Relaxed structures: Ti3Nb2CN4

The amount of Ta in Ti3Nb2CN4 was varied, by putting it in place of one Nb atom (next to 2 C and 4 N) in cells of 30 and 20 atoms. In each cell the atoms and the lattice relaxed.

Ta substituting for Nb (next to 2 C and 4 N) in Ti3Nb2CN4 (Cm), 16.7% Ta, relaxed in r2SCAN:
30
Lattice="-5.0777 -4.5892 0.0145 5.0777 -4.5892 -0.0145 -3.7116 0 6.5324" pbc="T T T"
N -1.318 -7.649 0.558
N -1.322 -4.589 0.599
N -1.318 -1.53 0.558
Nb -2.711 -6.141 1.34
Nb 2.399 -4.589 1.321
Nb -2.711 -3.037 1.34
N 0.905 -6.095 1.945
N -4.154 -4.589 1.94
N 0.905 -3.084 1.945
Nb -0.54 -7.659 2.636
Nb -0.54 -1.519 2.636
Ta -0.532 -4.589 2.651
C -1.885 -6.107 3.343
C -1.885 -3.072 3.343
C -6.984 -4.589 3.372
Ti -3.195 -7.634 3.919
Ti -3.208 -4.589 3.919
Ti -3.195 -1.544 3.919
N -4.629 -6.115 4.616
N 0.443 -4.589 4.578
N -4.629 -3.064 4.616
Ti -0.975 -6.124 5.203
Ti -6.041 -4.589 5.22
Ti -0.975 -3.054 5.203
N -2.349 -7.652 5.867
N -2.348 -4.589 5.873
N -2.349 -1.526 5.867
Ti -3.721 -6.124 6.493
Ti 1.338 -4.589 6.473
Ti -3.721 -3.054 6.493

Ta substituting for Nb (next to 2 C and 4 N) in Ti3Nb2CN4 (Cm), 16.7% Ta, relaxed in PBEsol:
30
Lattice="-5.0472 -4.5568 0.0105 5.0472 -4.5568 -0.0105 -3.6843 0 6.4794" pbc="T T T"
N -1.31 -7.594 0.567
N -1.317 -4.557 0.598
N -1.31 -1.52 0.567
Nb -2.715 -6.096 1.308
Nb 2.361 -4.557 1.293
Nb -2.715 -3.017 1.308
N 0.905 -6.055 1.934
N -4.125 -4.557 1.928
N 0.905 -3.059 1.934
Nb -0.514 -7.604 2.616
Ta -0.51 -4.557 2.627
Nb -0.514 -1.51 2.616
C -1.873 -6.068 3.305
C 3.159 -4.557 3.305
C -1.873 -3.046 3.305
Ti -3.185 -7.583 3.898
Ti -3.196 -4.557 3.899
Ti -3.185 -1.53 3.898
N 0.443 -4.557 4.545
N -4.6 -6.073 4.574
N -4.6 -3.04 4.574
Ti -0.959 -6.081 5.178
Ti -5.997 -4.557 5.188
Ti -0.959 -3.033 5.178
N -2.329 -7.6 5.813
N -2.329 -4.557 5.819
N -2.329 -1.514 5.813
Ti -3.686 -6.081 6.438
Ti 1.344 -4.557 6.426
Ti -3.686 -3.033 6.438

Ta substituting for Nb (next to 2 C and 4 N) in Ti3Nb2CN4 (Cm), 25% Ta, relaxed in r2SCAN:
20
Lattice="-5.0806 -1.527 0.018 -0.0005 6.1099 0.0039 -1.3611 -1.5315 -6.5222" pbc="T T T"
N -2.66 3.051 -5.971
N -2.692 0 -5.908
Nb -4.066 -1.595 -5.189
Nb -4.086 1.593 -5.191
N -5.522 -0.021 -4.565
N -5.564 3.072 -4.541
Ta -1.894 -0.005 -3.868
Nb -1.907 3.049 -3.885
C -3.259 -1.515 -3.176
C -3.25 1.511 -3.178
Ti -4.574 0.011 -2.596
Ti -4.557 3.05 -2.582
N -0.923 -0.001 -1.944
N -0.916 3.053 -1.915
Ti -2.335 1.529 -1.288
Ti -2.329 4.575 -1.317
N -3.724 -0.001 -0.647
N -3.711 3.052 -0.649
Ti -0.01 3.071 -0.031
Ti -5.082 4.566 -0.039

Ta substituting for Nb (next to 2 C and 4 N) in Ti3Nb2CN4 (Cm), 25% Ta, relaxed in PBEsol:
20
Lattice="-5.0447 -1.5176 0.0122 -0.0007 6.0729 0.0038 -1.3587 -1.5221 -6.4753" pbc="T T T"
N -2.676 0.001 -5.871
N -2.661 3.031 -5.908
Nb -4.056 -1.559 -5.172
Nb -4.077 1.555 -5.171
N -5.487 -0.018 -4.535
N -5.513 3.051 -4.519
Nb -1.877 3.032 -3.852
Ta -1.871 -0.004 -3.846
C -3.238 -1.511 -3.164
C -3.233 1.507 -3.164
Ti -4.551 0.008 -2.57
Ti -4.54 3.032 -2.563
N -0.919 -0.001 -1.926
N -0.914 3.035 -1.904
Ti -2.314 1.52 -1.277
Ti -2.314 4.548 -1.295
N -3.696 0 -0.652
N -3.688 3.035 -0.656
Ti -0.008 3.048 -0.037
Ti -5.048 4.543 -0.034
